Relaxed structures: BaSb2O6

In BaSb2O6, a fraction x of the Sb atoms was replaced by Bi. Every composition used one cell of 9 atoms with 2 of these sites, and the atoms and the lattice relaxed.

BaSb2O6 (P-31m), relaxed in r2SCAN (VASP):
{"group": "P-31m", "cell": {"a": 5.322, "c": 5.802}, "sites": [["Ba", "1a", 0, 0, 0], ["O", "6k", 0, 0.3849, 0.6932], ["Sb", "2d", "1/3", "2/3", 0.5]]}
